Re3Al2Si4 (C2)

This crystal was built from Mo3Al2Si4 (C2) by replacing Mo by Re.

Method
r2SCAN: meta-GGA DFT (our DFT code), gave the structure
PBEsol: plane-wave DFT (our DFT code), relaxed for itself
PET-MAD-S 1.6: machine-learned potential, relaxed for itself

Computing times, on virtual CPUs of a shared AMD EPYC server
Method | k-points | One run
r2SCAN (our DFT code) | 8×8×5 | 84 s on 1 CPU
PBEsol (our DFT code) | 8×8×5 | 58 s on 1 CPU
revTPSS (VASP) | 8×8×5 | not given
TM (VASP) | 8×8×5 | not given
HSE06 (our DFT code) | 8×8×5 | 1.7 min on 4 CPUs
PET-MAD-S 1.6 | n/a | under 1 s on 1 CPU
One run is the wall time to compute the 9-atom cell from scratch, at fixed geometry with those k-points, plus any analysis of its bands, orbitals and charges, which differs between methods.

The density of states is a broadened average over interpolated bands, and can be 20% or more from the value at the Fermi level itself.

Structure
Monoclinic, C2 (No. 5), with a = 4.549 Å, b = 7.914 Å, c = 6.649 Å, β = 92.5°
Al 4c (0.273, 0.086, 0.339)
Si 2a (0, 0.661, 0), 2a (0, 0.336, 0), 4c (0.273, 0.417, 0.337)
Re 2a (0, 0.997, 0), 4c (0.227, 0.257, 0.682)

Properties
Property | r2SCAN | PBEsol | PET-MAD-S 1.6
Formation energy (eV/atom) | −0.344 | −0.393 | −0.369
Volume per atom (Å³) | 13.29 | 13.26 | 13.27
Bulk modulus (GPa) | n/a | 231 | 196
Density of states at E_F (states/eV per atom) | 0.28 | 0.29 | n/a
Shear modulus (GPa) | n/a | 131 | 113
Debye temperature from elasticity (K) | n/a | 504 | 467
Highest phonon at Γ (cm⁻¹) | n/a | 448 | 444

It has no band gap in r2SCAN, and the states at the Fermi level are mainly Re d. It has none in HSE06 either.

Stability
At 0 K, PBEsol finds an imaginary vibration in a supercell of 162 atoms, which may only come from too few k-points.